Relaxed structures: SrZn2GaGe

In SrZn2GaGe, every Ga atom was replaced by Al or Sn. Each began in the structure of SrZn2GaGe, and the atoms and the lattice relaxed within its symmetry.

SrZn2GaGe (I4mm), relaxed in PBEsol (our DFT code):
{"group": "I4mm", "cell": {"a": 4.262, "c": 10.758}, "sites": [["Ga", "2a", 0, 0, 0.6196], ["Ge", "2a", 0, 0, 0.3852], ["Sr", "2a", 0, 0, 0.9996], ["Zn", "4b", 0, 0.5, 0.2495]]}

SrZn2GaGe (I4mm), relaxed in PBEsol+D3(BJ) (GPAW):
{"group": "I4mm", "cell": {"a": 4.198, "c": 10.666}, "sites": [["Ga", "2a", 0, 0, 0.6189], ["Ge", "2a", 0, 0, 0.3849], ["Sr", "2a", 0, 0, 0.9997], ["Zn", "4b", 0, 0.5, 0.2499]]}

SrZn2GaGe (I4mm), relaxed in MS-PBEl (VASP):
{"group": "I4mm", "cell": {"a": 4.339, "c": 10.817}, "sites": [["Ga", "2a", 0, 0, 0.6203], ["Ge", "2a", 0, 0, 0.3843], ["Sr", "2a", 0, 0, 0.0001], ["Zn", "4b", 0, 0.5, 0.2494]]}

SrZn2GaGe (I4mm), relaxed in LAK (VASP):
{"group": "I4mm", "cell": {"a": 4.359, "c": 11.033}, "sites": [["Ga", "2a", 0, 0, 0.6186], ["Ge", "2a", 0, 0, 0.3858], ["Sr", "2a", 0, 0, 0.9992], ["Zn", "4b", 0, 0.5, 0.2499]]}

SrZn2GaGe (I4mm), relaxed in HSE06 (our DFT code):
{"group": "I4mm", "cell": {"a": 4.323, "c": 10.968}, "sites": [["Ga", "2a", 0, 0, 0.618], ["Ge", "2a", 0, 0, 0.3863], ["Sr", "2a", 0, 0, 0.9992], ["Zn", "4b", 0, 0.5, 0.2499]]}

SrZn2GaGe (I4mm), relaxed in HISS (our DFT code):
{"group": "I4mm", "cell": {"a": 4.301, "c": 10.906}, "sites": [["Ga", "2a", 0, 0, 0.6177], ["Ge", "2a", 0, 0, 0.3862], ["Sr", "2a", 0, 0, 0.9993], ["Zn", "4b", 0, 0.5, 0.2501]]}

SrZn2GaGe (I4mm), relaxed in LDA (SIESTA):
{"group": "I4mm", "cell": {"a": 4.188, "c": 10.691}, "sites": [["Ga", "2a", 0, 0, 0.6189], ["Ge", "2a", 0, 0, 0.3859], ["Sr", "2a", 0, 0, 0.0001], ["Zn", "4b", 0, 0.5, 0.2493]]}

SrZn2AlGe (I4mm), relaxed in PBEsol (our DFT code):
{"group": "I4mm", "cell": {"a": 4.28, "c": 10.834}, "sites": [["Al", "2a", 0, 0, 0.6194], ["Ge", "2a", 0, 0, 0.3855], ["Sr", "2a", 0, 0, 0.9974], ["Zn", "4b", 0, 0.5, 0.2506]]}

SrZn2AlGe (I4mm), relaxed in PBEsol+D3(BJ) (GPAW):
{"group": "I4mm", "cell": {"a": 4.213, "c": 10.731}, "sites": [["Al", "2a", 0, 0, 0.619], ["Ge", "2a", 0, 0, 0.3855], ["Sr", "2a", 0, 0, 0.9975], ["Zn", "4b", 0, 0.5, 0.2507]]}

SrZn2AlGe (I4mm), relaxed in MS-PBEl (VASP):
{"group": "I4mm", "cell": {"a": 4.358, "c": 10.879}, "sites": [["Al", "2a", 0, 0, 0.6199], ["Ge", "2a", 0, 0, 0.3846], ["Sr", "2a", 0, 0, 0.9974], ["Zn", "4b", 0, 0.5, 0.2508]]}

SrZn2AlGe (I4mm), relaxed in LAK (VASP):
{"group": "I4mm", "cell": {"a": 4.369, "c": 11.036}, "sites": [["Al", "2a", 0, 0, 0.6185], ["Ge", "2a", 0, 0, 0.3866], ["Sr", "2a", 0, 0, 0.9976], ["Zn", "4b", 0, 0.5, 0.2504]]}

SrZn2AlGe (I4mm), relaxed in HSE06 (our DFT code):
{"group": "I4mm", "cell": {"a": 4.343, "c": 11.011}, "sites": [["Al", "2a", 0, 0, 0.6178], ["Ge", "2a", 0, 0, 0.3865], ["Sr", "2a", 0, 0, 0.9974], ["Zn", "4b", 0, 0.5, 0.2509]]}

SrZn2AlGe (I4mm), relaxed in HISS (our DFT code):
{"group": "I4mm", "cell": {"a": 4.321, "c": 10.98}, "sites": [["Al", "2a", 0, 0, 0.6172], ["Ge", "2a", 0, 0, 0.3861], ["Sr", "2a", 0, 0, 0.9974], ["Zn", "4b", 0, 0.5, 0.2514]]}

SrZn2AlGe (I4mm), relaxed in LDA (SIESTA):
{"group": "I4mm", "cell": {"a": 4.205, "c": 10.76}, "sites": [["Al", "2a", 0, 0, 0.6189], ["Ge", "2a", 0, 0, 0.3861], ["Sr", "2a", 0, 0, 0.9982], ["Zn", "4b", 0, 0.5, 0.2501]]}

SrZn2SnGe (I4mm), unstable to distortion according to a learned potential, relaxed in PBEsol (our DFT code):
{"group": "I4mm", "cell": {"a": 4.498, "c": 10.853}, "sites": [["Ge", "2a", 0, 0, 0.3739], ["Sn", "2a", 0, 0, 0.6207], ["Sr", "2a", 0, 0, 0.994], ["Zn", "4b", 0, 0.5, 0.2574]]}

SrZn2SnGe (I4mm), unstable to distortion according to a learned potential, relaxed in LAK (VASP):
{"group": "I4mm", "cell": {"a": 4.604, "c": 11.137}, "sites": [["Ge", "2a", 0, 0, 0.3757], ["Sn", "2a", 0, 0, 0.6205], ["Sr", "2a", 0, 0, 0.9932], ["Zn", "4b", 0, 0.5, 0.257]]}

SrZn2SnGe (I4mm), unstable to distortion according to a learned potential, relaxed in HSE06 (our DFT code):
{"group": "I4mm", "cell": {"a": 4.544, "c": 11.072}, "sites": [["Ge", "2a", 0, 0, 0.376], ["Sn", "2a", 0, 0, 0.6194], ["Sr", "2a", 0, 0, 0.9949], ["Zn", "4b", 0, 0.5, 0.2565]]}

SrZn2SnGe (I4mm), unstable to distortion according to a learned potential, relaxed in HISS (our DFT code):
{"group": "I4mm", "cell": {"a": 4.519, "c": 11.026}, "sites": [["Ge", "2a", 0, 0, 0.3763], ["Sn", "2a", 0, 0, 0.6193], ["Sr", "2a", 0, 0, 0.9949], ["Zn", "4b", 0, 0.5, 0.2564]]}

SrZn2SnGe (I4mm), unstable to distortion according to a learned potential, relaxed in LDA (SIESTA):
{"group": "I4mm", "cell": {"a": 4.421, "c": 10.792}, "sites": [["Ge", "2a", 0, 0, 0.3737], ["Sn", "2a", 0, 0, 0.6196], ["Sr", "2a", 0, 0, 0.9958], ["Zn", "4b", 0, 0.5, 0.2572]]}

SrZn2SnGe (I4mm), held on the lattice of SrZn2GaGe, relaxed in r2SCAN (our DFT code):
{"group": "I4mm", "cell": {"a": 4.3, "c": 10.837}, "sites": [["Ge", "2a", 0, 0, 0.3768], ["Sn", "2a", 0, 0, 0.6185], ["Sr", "2a", 0, 0, 0.9933], ["Zn", "4b", 0, 0.5, 0.2574]]}

SrZn2SnGe (I4mm), held on the lattice of SrZn2GaGe, relaxed in PBEsol (our DFT code):
{"group": "I4mm", "cell": {"a": 4.262, "c": 10.758}, "sites": [["Ge", "2a", 0, 0, 0.3766], ["Sn", "2a", 0, 0, 0.618], ["Sr", "2a", 0, 0, 0.9934], ["Zn", "4b", 0, 0.5, 0.2577]]}

SrZn2SnGe (I4mm), held on the lattice of SrZn2GaGe, relaxed in LAK (VASP):
{"group": "I4mm", "cell": {"a": 4.36, "c": 11.029}, "sites": [["Ge", "2a", 0, 0, 0.3776], ["Sn", "2a", 0, 0, 0.6181], ["Sr", "2a", 0, 0, 0.9924], ["Zn", "4b", 0, 0.5, 0.2576]]}

SrZn2SnGe (I4mm), held on the lattice of SrZn2GaGe, relaxed in HSE06 (our DFT code):
{"group": "I4mm", "cell": {"a": 4.322, "c": 10.969}, "sites": [["Ge", "2a", 0, 0, 0.3782], ["Sn", "2a", 0, 0, 0.6174], ["Sr", "2a", 0, 0, 0.9938], ["Zn", "4b", 0, 0.5, 0.257]]}

SrZn2SnGe (I4mm), held on the lattice of SrZn2GaGe, relaxed in HISS (our DFT code):
{"group": "I4mm", "cell": {"a": 4.301, "c": 10.908}, "sites": [["Ge", "2a", 0, 0, 0.3783], ["Sn", "2a", 0, 0, 0.6174], ["Sr", "2a", 0, 0, 0.9937], ["Zn", "4b", 0, 0.5, 0.257]]}

SrZn2SnGe (I4mm), held on the lattice of SrZn2GaGe, relaxed in LDA (SIESTA):
{"group": "I4mm", "cell": {"a": 4.188, "c": 10.692}, "sites": [["Ge", "2a", 0, 0, 0.3768], ["Sn", "2a", 0, 0, 0.6166], ["Sr", "2a", 0, 0, 0.9946], ["Zn", "4b", 0, 0.5, 0.2577]]}
